Relaxed structures: IrPtSn4

In IrPtSn4, one Ir atom in 4 was replaced by Ni or Cu. All runs used one cell of 24 atoms, in which the atoms and the lattice relaxed.

IrPtSn4 (P4/mmm), relaxed in PBEsol:
{"group": "P4/mmm", "cell": {"a": 4.517, "c": 6.393}, "sites": [["Ir", "1a", 0, 0, 0], ["Pt", "1d", 0.5, 0.5, 0.5], ["Sn", "4i", 0, 0.5, 0.2461]]}

IrPtSn4 (P4/mmm), relaxed in HISS:
{"group": "P4/mmm", "cell": {"a": 4.495, "c": 6.359}, "sites": [["Ir", "1a", 0, 0, 0], ["Pt", "1d", 0.5, 0.5, 0.5], ["Sn", "4i", 0, 0.5, 0.2456]]}

IrPtSn4 (P4/mmm), relaxed in HSE06:
{"group": "P4/mmm", "cell": {"a": 4.518, "c": 6.392}, "sites": [["Ir", "1a", 0, 0, 0], ["Pt", "1d", 0.5, 0.5, 0.5], ["Sn", "4i", 0, 0.5, 0.2457]]}

Ni substituting for Ir in IrPtSn4 (P4/mmm), 1 in 4, relaxed in r2SCAN:
{"group": "I4/mmm", "cell": {"a": 9.035, "c": 12.832}, "sites": [["Ir", "2b", 0, 0, 0.5], ["Ir", "4c", 0, 0.5, 0], ["Ni", "2a", 0, 0, 0], ["Pt", "8f", 0.25, 0.25, 0.25], ["Sn", "16n", 0, 0.2476, 0.1219], ["Sn", "16n", 0, 0.2502, 0.3769]]}

Ni substituting for Ir in IrPtSn4 (P4/mmm), 1 in 4, relaxed in PBEsol:
{"group": "I4/mmm", "cell": {"a": 9.004, "c": 12.79}, "sites": [["Ir", "2b", 0, 0, 0.5], ["Ir", "4c", 0, 0.5, 0], ["Ni", "2a", 0, 0, 0], ["Pt", "8f", 0.25, 0.25, 0.25], ["Sn", "16n", 0, 0.2473, 0.1218], ["Sn", "16n", 0, 0.2503, 0.3768]]}

Ni substituting for Ir in IrPtSn4 (P4/mmm), 1 in 4, relaxed in HISS:
{"group": "I4/mmm", "cell": {"a": 8.954, "c": 12.711}, "sites": [["Ir", "2b", 0, 0, 0.5], ["Ir", "4c", 0, 0.5, 0], ["Ni", "2a", 0, 0, 0], ["Pt", "8f", 0.25, 0.25, 0.25], ["Sn", "16n", 0, 0.2479, 0.122], ["Sn", "16n", 0, 0.2499, 0.3771]]}

Ni substituting for Ir in IrPtSn4 (P4/mmm), 1 in 4, relaxed in HSE06:
{"group": "I4/mmm", "cell": {"a": 9.003, "c": 12.784}, "sites": [["Ir", "2b", 0, 0, 0.5], ["Ir", "4c", 0, 0.5, 0], ["Ni", "2a", 0, 0, 0], ["Pt", "8f", 0.25, 0.25, 0.25], ["Sn", "16n", 0, 0.248, 0.122], ["Sn", "16n", 0, 0.2499, 0.3771]]}

Cu substituting for Ir in IrPtSn4 (P4/mmm), 1 in 4, relaxed in r2SCAN:
{"group": "I4/mmm", "cell": {"a": 9.068, "c": 12.885}, "sites": [["Cu", "2a", 0, 0, 0], ["Ir", "2b", 0, 0, 0.5], ["Ir", "4c", 0, 0.5, 0], ["Pt", "8f", 0.25, 0.25, 0.25], ["Sn", "16n", 0, 0.2494, 0.3773], ["Sn", "16n", 0, 0.2516, 0.1239]]}

Cu substituting for Ir in IrPtSn4 (P4/mmm), 1 in 4, relaxed in PBEsol:
{"group": "I4/mmm", "cell": {"a": 9.039, "c": 12.842}, "sites": [["Cu", "2a", 0, 0, 0], ["Ir", "2b", 0, 0, 0.5], ["Ir", "4c", 0, 0.5, 0], ["Pt", "8f", 0.25, 0.25, 0.25], ["Sn", "16n", 0, 0.2497, 0.3772], ["Sn", "16n", 0, 0.2512, 0.1237]]}

Cu substituting for Ir in IrPtSn4 (P4/mmm), 1 in 4, relaxed in HISS:
{"group": "I4/mmm", "cell": {"a": 8.99, "c": 12.774}, "sites": [["Cu", "2a", 0, 0, 0], ["Ir", "2b", 0, 0, 0.5], ["Ir", "4c", 0, 0.5, 0], ["Pt", "8f", 0.25, 0.25, 0.25], ["Sn", "16n", 0, 0.2489, 0.3776], ["Sn", "16n", 0, 0.2527, 0.1244]]}

Cu substituting for Ir in IrPtSn4 (P4/mmm), 1 in 4, relaxed in HSE06:
{"group": "I4/mmm", "cell": {"a": 9.041, "c": 12.846}, "sites": [["Cu", "2a", 0, 0, 0], ["Ir", "2b", 0, 0, 0.5], ["Ir", "4c", 0, 0.5, 0], ["Pt", "8f", 0.25, 0.25, 0.25], ["Sn", "16n", 0, 0.249, 0.3776], ["Sn", "16n", 0, 0.2527, 0.1243]]}
